Relaxed structures: Cd

In pure Cd, one Cd atom in 36 was replaced by Ag or In. All runs used one cell of 36 atoms, in which the atoms and the lattice relaxed.

Cd (P63/mmc), relaxed in PBE (VASP) (doubtful):
{"group": "P6_3/mmc", "cell": {"a": 3.0, "c": 5.917}, "sites": [["Cd", "2c", "1/3", "2/3", 0.25]]}

Ag substituting for Cd in Cd (P63/mmc), 1 in 36, relaxed in PBE (VASP) (doubtful: the k-mesh, or the interpolation on it, may be too coarse):
{"group": "P-6m2", "cell": {"a": 9.016, "c": 11.669}, "sites": [["Ag", "1a", 0, 0, 0], ["Cd", "1b", 0, 0, 0.5], ["Cd", "1c", "1/3", "2/3", 0], ["Cd", "1d", "1/3", "2/3", 0.5], ["Cd", "1e", "2/3", "1/3", 0], ["Cd", "1f", "2/3", "1/3", 0.5], ["Cd", "6l", 0.3315, 0.0006, 0], ["Cd", "6m", 0.0006, 0.3326, 0.5], ["Cd", "6n", 0.1106, 0.2212, 0.239], ["Cd", "6n", 0.1111, 0.5555, 0.2509], ["Cd", "6n", 0.4443, 0.2221, 0.2527]]}

In substituting for Cd in Cd (P63/mmc), 1 in 36, relaxed in PBE (VASP) (doubtful: the k-mesh, or the interpolation on it, may be too coarse):
{"group": "P-6m2", "cell": {"a": 9.002, "c": 11.922}, "sites": [["Cd", "1b", 0, 0, 0.5], ["Cd", "1c", "1/3", "2/3", 0], ["Cd", "1d", "1/3", "2/3", 0.5], ["Cd", "1e", "2/3", "1/3", 0], ["Cd", "1f", "2/3", "1/3", 0.5], ["Cd", "6l", 0, 0.3353, 0], ["Cd", "6m", 0.3342, 0.0002, 0.5], ["Cd", "6n", 0.1112, 0.5556, 0.249], ["Cd", "6n", 0.1113, 0.2226, 0.2559], ["Cd", "6n", 0.4445, 0.2223, 0.2483], ["In", "1a", 0, 0, 0]]}
